Computed properties of Mg2Ba4ZnCuO8 (I4/mmm)

This crystal was built from HgBa2CuO4 (P4/mmm) by replacing Hg by Mg, then replacing 50% of the Cu by Zn in an ordered pattern.

Method
We optimised the atoms and lattice with plane-wave PBEsol in VASP, keeping the symmetry. For comparison we relaxed it with the machine-learned potential MACE-MPA-0.

Computing times, on virtual CPUs of a shared server
Method | k-points | One run
PBEsol (VASP) | 6×6×6 | 3.5 min on 8 CPUs
MACE-MPA-0 | n/a | under 1 s on 1 CPU
One run is the wall time to compute the 16-atom cell from scratch, at fixed geometry with those k-points, plus any analysis of its bands, orbitals and charges, which differs between methods.

The density of states is a broadened average over interpolated bands, and can be 20% or more from the value at the Fermi level itself.

Structure
data_Mg2Ba4ZnCuO8
_symmetry_space_group_name_H-M 'I4/mmm'
_symmetry_Int_Tables_number 139
_cell_length_a 5.494
_cell_length_b 5.494
_cell_length_c 18.789
_cell_angle_alpha 90
_cell_angle_beta 90
_cell_angle_gamma 90
loop_
_atom_site_label
_atom_site_fract_x
_atom_site_fract_y
_atom_site_fract_z
O1 0 0 0.144
O2 0 0 0.3408
O3 0.2551 0.2551 0
Zn1 0 0 0
Cu1 0 0 0.5
Ba1 0 0.5 0.1012
Mg1 0 0 0.2426

Properties
Property | PBEsol | MACE-MPA-0
Formation energy (eV/atom) | −1.967 | −2.029
Volume per atom (Å³) | 17.72 | 18.60
Density of states within 0.4 eV of E_F (states/eV per atom) | 0.15 | n/a

It has no band gap in PBEsol, and the states at the Fermi level are mainly O p and Cu d. Local-orbital revPBE+D3(BJ) in the program CP2K has no result, as its relaxation didn't settle in 14 steps.

Stability
At 0 K, MACE-MPA-0 finds it unstable, with imaginary vibration at the zone centre (down to 40i cm⁻¹). Its PBEsol energy of mixing from MgBa2CuO4 and MgBa2ZnO4 in the P4/mmm structure is −5 meV/atom.